Relaxed structures: LuScTa2O8

One point defect at a time was put into LuScTa2O8: Lu-on-Ta antisite (site 1 of 2); Sc-on-Ta antisite (site 2 of 2). The perfect cell has 24 atoms. Its lattice was held, and the atoms relaxed.

A neutral Lu-on-Ta antisite (site 1 of 2) in LuScTa2O8 (P2), 24-atom cell, relaxed in PBEsol (VASP):
24
Lattice="-4.7159 0 -5.101 5.0613 0 -5.1852 4.8886 -5.6781 -0.0421" pbc="T T T"
O 1.408 -0.529 -9.157
O 3.966 -5.252 -8.672
Sc 2.703 -3.917 -7.736
Ta 0.271 -1.026 -7.688
O 1.491 -2.282 -6.887
O 1.441 -5.252 -6.8
O 6.203 -5.112 -6.731
O 3.998 -0.529 -6.315
O -0.817 -0.537 -6.093
O 3.801 -3.464 -5.999
Ta 5.061 -4.619 -5.185
Lu -2.323 -1.72 -5.159
Lu 0.173 -4.596 -5.143
Lu 2.669 -1.72 -5.127
O 6.322 -3.464 -4.371
O 1.541 -3.323 -4.227
O 1.162 -0.537 -4.193
O 3.92 -5.112 -3.639
O -1.146 -2.282 -3.399
O 3.823 -2.288 -3.377
Sc 2.531 -3.94 -2.593
Ta 0.075 -1.026 -2.598
O 1.238 -2.288 -1.808
O 3.52 -3.323 -0.958

A neutral Sc-on-Ta antisite (site 2 of 2) in LuScTa2O8 (P2), 24-atom cell, relaxed in PBEsol (VASP):
24
Lattice="-4.7159 0 -5.101 5.0613 0 -5.1852 4.8886 -5.6781 -0.0421" pbc="T T T"
O 1.337 -0.562 -9.293
O 4.1 -5.096 -8.715
O 3.822 -2.308 -8.524
Sc 2.71 -3.885 -7.756
Ta 0.259 -1.001 -7.715
O 1.508 -2.222 -6.979
O 6.196 -5.096 -6.799
O 1.372 -5.084 -6.668
O -0.819 -0.562 -6.136
O 4.026 -0.503 -6.09
O 3.799 -3.491 -6.015
Ta 0.19 -4.673 -5.178
Ta 5.044 -4.673 -5.151
Lu 2.617 -1.788 -5.164
Lu -2.272 -1.771 -5.122
O 6.279 -3.462 -4.384
O 1.435 -3.491 -4.314
O 1.208 -0.503 -4.238
O 3.862 -5.084 -3.661
O 3.726 -2.222 -3.35
Sc 2.524 -3.885 -2.572
Sc 0.086 -0.999 -2.572
O 1.412 -2.308 -1.805
O 3.671 -3.462 -0.844
